Relaxed structures: In3Ga4P5As2

In In3Ga4P5As2, one As atom in 4 (next to 3 Ga and 1 In) was replaced by Si, S or Se. All runs used one cell of 28 atoms, in which the atoms and the lattice relaxed.

In3Ga4P5As2 (Cm), relaxed in r2SCAN:
{"group": "Cm", "cell": {"a": 17.614, "b": 4.025, "c": 9.875, "beta": 112.15}, "sites": [["As", "2a", 0.2871, 0, 0.6015], ["As", "2a", 0.4281, 0, 0.0345], ["Ga", "2a", 0.0703, 0.5, 0.7067], ["Ga", "2a", 0.1447, 0, 0.4268], ["Ga", "2a", 0.2137, 0.5, 0.1529], ["Ga", "2a", 0.3581, 0.5, 0.5672], ["In", "2a", 0.0061, 0, 0.9878], ["In", "2a", 0.2757, 0, 0.8582], ["In", "2a", 0.4325, 0, 0.2997], ["P", "2a", 0.0827, 0.5, 0.474], ["P", "2a", 0.149, 0, 0.1887], ["P", "2a", 0.2007, 0.5, 0.9026], ["P", "2a", 0.3515, 0.5, 0.3245], ["P", "2a", 0.4995, 0.5, 0.7249]]}

Si substituting for As (next to 3 Ga and 1 In) in In3Ga4P5As2 (Cm), 1 in 4, relaxed in r2SCAN:
28
Lattice="0 -7.9474 0.0007 8.8835 -1.9869 -0.0198 5.1223 1.9861 9.1498" pbc="T T T"
In 8.71 -5.973 0.1
In 8.709 -1.975 0.108
P 4.952 -7.938 0.866
P 4.948 -3.983 0.862
In 3.453 -1.986 1.306
In 3.434 -5.961 1.372
P 7.849 -5.955 2.502
P 7.853 -1.993 2.508
Ga 6.516 -7.951 2.666
Ga 6.506 -3.971 2.661
Si 2.31 -5.961 3.653
As 2.28 -1.986 3.652
Ga 9.765 -6.02 3.938
Ga 9.767 -1.928 3.942
P 5.441 -3.978 4.801
P 5.452 0.003 4.81
Ga 4.117 -5.964 5.206
Ga 4.165 -1.985 5.232
P 8.993 -5.954 6.163
P 9.001 -1.995 6.167
In 7.426 -3.971 6.391
In 7.443 -0.004 6.405
P 12.096 -7.947 7.402
P 12.081 -3.975 7.397
Ga 10.791 -5.969 7.735
Ga 10.796 -1.979 7.737
As 6.565 -3.976 8.828
As 6.543 0 8.836

Si substituting for As (next to 3 Ga and 1 In) in In3Ga4P5As2 (Cm), 1 in 4, relaxed in PBE:
28
Lattice="0.0002 -8.0356 0.0011 8.9704 -2.0091 -0.0187 5.1735 2.0076 9.2405" pbc="T T T"
In 8.792 -6.04 0.102
In 8.791 -1.996 0.108
P 4.995 -8.025 0.878
P 4.991 -4.028 0.875
In 3.492 -2.008 1.322
In 3.471 -6.027 1.391
P 7.925 -6.022 2.525
P 7.93 -2.014 2.529
Ga 6.58 -8.04 2.692
Ga 6.572 -4.015 2.688
Si 2.333 -6.027 3.689
As 2.304 -2.009 3.69
Ga 9.862 -6.092 3.975
Ga 9.864 -1.945 3.979
P 5.499 -4.024 4.852
P 5.51 0.004 4.861
Ga 4.159 -6.031 5.257
Ga 4.212 -2.007 5.287
P 9.079 -6.02 6.222
P 9.086 -2.018 6.226
In 7.504 -4.015 6.453
In 7.52 -0.005 6.467
P 12.212 -8.035 7.478
P 12.198 -4.02 7.474
Ga 10.895 -6.036 7.813
Ga 10.9 -2.002 7.816
As 6.633 -4.02 8.917
As 6.608 -0.001 8.924

S substituting for As (next to 3 Ga and 1 In) in In3Ga4P5As2 (Cm), 1 in 4, relaxed in r2SCAN:
28
Lattice="-0.0047 -8.1531 0.0001 8.7409 -2.0329 0.0051 5.0677 2.0411 9.1038" pbc="T T T"
In 8.583 -6.101 0.12
In 8.58 -2.039 0.096
P 4.87 -8.149 0.906
P 4.882 -4.076 0.912
In 3.415 -6.109 1.278
In 3.416 -2.037 1.267
P 7.744 -6.121 2.526
P 7.741 -2.026 2.511
Ga 6.451 -8.148 2.682
Ga 6.47 -4.074 2.7
S 2.241 -6.115 3.641
As 2.273 -2.038 3.613
Ga 9.651 -2.068 3.942
Ga 9.653 -6.074 3.951
P 5.332 -4.075 4.799
P 5.32 0.005 4.778
Ga 4.126 -6.11 5.222
Ga 4.114 -2.036 5.223
P 8.836 -2.024 6.144
P 8.846 -6.119 6.153
In 7.356 -4.077 6.373
In 7.33 0.012 6.356
P 11.848 -8.147 7.374
P 11.88 -4.07 7.394
Ga 10.637 -6.094 7.711
Ga 10.632 -2.045 7.707
As 6.431 -4.073 8.816
As 6.438 0.003 8.785

S substituting for As (next to 3 Ga and 1 In) in In3Ga4P5As2 (Cm), 1 in 4, relaxed in PBE:
28
Lattice="-0.0116 -8.1707 0.0018 8.9009 -2.03 -0.0074 5.1496 2.048 9.2373" pbc="T T T"
In 8.735 -6.109 0.108
In 8.734 -2.032 0.085
P 4.945 -8.167 0.91
P 4.96 -4.077 0.913
In 3.465 -6.117 1.296
In 3.463 -2.037 1.282
P 7.875 -6.13 2.537
P 7.881 -2.026 2.524
Ga 6.543 -8.162 2.71
Ga 6.563 -4.075 2.723
S 2.293 -6.129 3.697
As 2.318 -2.043 3.668
Ga 9.794 -6.089 3.998
Ga 9.796 -2.055 3.99
P 5.436 0.005 4.847
P 5.448 -4.08 4.867
Ga 4.183 -6.119 5.307
Ga 4.174 -2.04 5.313
P 9.002 -6.128 6.236
P 9.002 -2.021 6.226
In 7.486 -4.075 6.468
In 7.462 0.017 6.453
P 12.063 -8.158 7.476
P 12.091 -4.071 7.499
Ga 10.809 -6.103 7.825
Ga 10.807 -2.038 7.82
As 6.544 -4.081 8.936
As 6.548 0.006 8.907

Se substituting for As (next to 3 Ga and 1 In) in In3Ga4P5As2 (Cm), 1 in 4, relaxed in r2SCAN:
28
Lattice="-0.0068 -8.1684 0.0006 8.7844 -2.0345 -0.0008 5.0874 2.0458 9.1309" pbc="T T T"
In 8.629 -6.105 0.117
In 8.625 -2.044 0.105
P 4.903 -8.178 0.892
P 4.901 -4.069 0.89
In 3.462 -6.124 1.202
In 3.42 -2.036 1.262
P 7.756 -6.117 2.519
P 7.756 -2.041 2.511
Ga 6.474 -8.161 2.688
Ga 6.471 -4.08 2.694
Se 2.247 -6.128 3.637
As 2.285 -2.042 3.627
Ga 9.638 -6.026 3.969
Ga 9.639 -2.127 3.961
P 5.369 -4.074 4.815
P 5.367 -0.004 4.8
Ga 4.132 -2.038 5.247
Ga 4.206 -6.123 5.282
P 8.878 -6.118 6.184
P 8.879 -2.036 6.177
In 7.379 -4.077 6.404
In 7.38 0.009 6.378
P 11.92 -8.161 7.399
P 11.939 -4.075 7.416
Ga 10.699 -6.109 7.724
Ga 10.699 -2.042 7.72
As 6.444 -4.081 8.838
As 6.463 0.006 8.805

Se substituting for As (next to 3 Ga and 1 In) in In3Ga4P5As2 (Cm), 1 in 4, relaxed in PBE:
28
Lattice="-0.0101 -8.2005 0.0017 8.9324 -2.0391 -0.0086 5.166 2.0545 9.262" pbc="T T T"
In 8.77 -6.128 0.106
In 8.77 -2.047 0.097
P 4.974 -8.212 0.902
P 4.978 -4.079 0.9
In 3.512 -6.143 1.217
In 3.466 -2.044 1.281
P 7.882 -6.143 2.532
P 7.887 -2.044 2.526
Ga 6.565 -8.192 2.719
Ga 6.567 -4.093 2.722
Se 2.294 -6.151 3.692
As 2.327 -2.051 3.683
Ga 9.772 -6.056 4.018
Ga 9.777 -2.121 4.012
P 5.478 -4.086 4.883
P 5.472 -0.005 4.869
Ga 4.194 -2.047 5.334
Ga 4.266 -6.143 5.367
P 9.026 -6.144 6.267
P 9.034 -2.037 6.261
In 7.505 -4.087 6.496
In 7.501 0.01 6.472
P 12.122 -8.189 7.507
P 12.137 -4.089 7.52
Ga 10.861 -6.132 7.838
Ga 10.865 -2.043 7.835
As 6.569 0.005 8.927
As 6.553 -4.098 8.955
